Tetragonal RhCo2Ir2Al5 from first principles

RhCo2Ir2Al5 was derived from RhCo2Ni2Al5 (P4/mmm; itself made from NiAl by substitution) by replacing Ni by Ir.

How was it computed?
We optimised the atoms and lattice with plane-wave r2SCAN in our DFT code, keeping the symmetry. For comparison we relaxed it with the hybrid HSE06 (our DFT code), PBEsol (our DFT code) and the machine-learned potential MACE-MPA-0.

Computing times, on virtual CPUs of a shared AMD EPYC server
Method | k-points | One run
r2SCAN (our DFT code) | 10×10×2 | 76 s on 1 CPU
PBEsol (our DFT code) | 10×10×2 | 44 s on 1 CPU
r2SCAN+SOC (VASP) | 10×10×2 | not given
LAK (VASP) | 10×10×2 | not given
TM (VASP) | 10×10×2 | not given
HSE06 (our DFT code) | 10×10×2 | 39 s on 8 CPUs
MACE-MPA-0 | n/a | under 1 s on 1 CPU
PBEsol+DMFT (w2dynamics) | 12×12×2 | not given
One run is the wall time to compute the 10-atom cell from scratch, at fixed geometry with those k-points, plus any analysis of its bands, orbitals and charges, which differs between methods. DMFT's k-points and times are for primitive cells, which can have fewer atoms, and one run covers its bands and all the iterations of its loop.

r2SCAN tends to overstate a metal's moments. HSE06 tends to make a metal's bands too wide and its moments too large, so a GGA is often nearer to measurement. The density of states is a broadened average over interpolated bands, and can be 20% or more from the value at the Fermi level itself. The spins were started parallel, and another order may lie lower.

What does the calculation predict?
Property | r2SCAN | HSE06 | PBEsol | MACE-MPA-0
Formation energy (eV/atom) | −0.878 | n/a | −0.837 | −0.835
Spin moment per atom (μB) | 0.07 | 0.17 | 0.05 | n/a
Volume per atom (Å³) | 12.58 | n/a | 12.51 | 12.84
Bulk modulus (GPa) | 217 | n/a | 217 | 220
Density of states at E_F (states/eV per atom) | 0.18 | 0.17 | 0.26 | n/a
Shear modulus (GPa) | 131 | n/a | 126 | 114
Debye temperature from elasticity (K) | 521 | n/a | 510 | 489

It has no band gap in r2SCAN, and the states at the Fermi level are mainly Co d and Al p. It has none in HSE06 either. Dynamical mean-field theory (PBEsol+DMFT in w2dynamics; U = 7.3 eV and J = 0.88 eV on Co d; U = 4.5 eV and J = 0.67 eV on Rh d) describes the paramagnet at 600 K. Such results depend on U and J. The paramagnet is a Fermi liquid. It has a mass enhancement of 1.4 and no large unscreened d moment.

What is known of its stability?
At 0 K, PBEsol finds no imaginary vibration at the zone centre.

Where are the atoms?
The crystal is tetragonal (P4/mmm). Its primitive cell in POSCAR format:
RhCo2Ir2Al5
1.0
2.9401 0 0
0 2.9401 0
0 0 14.5538
Al Co Ir Rh
5 2 2 1
Direct
0.5 0.5 0
0.5 0.5 0.2101
0.5 0.5 0.3959
0.5 0.5 0.6041
0.5 0.5 0.7899
0 0 0.3025
0 0 0.6975
0 0 0.8956
0 0 0.1044
0 0 0.5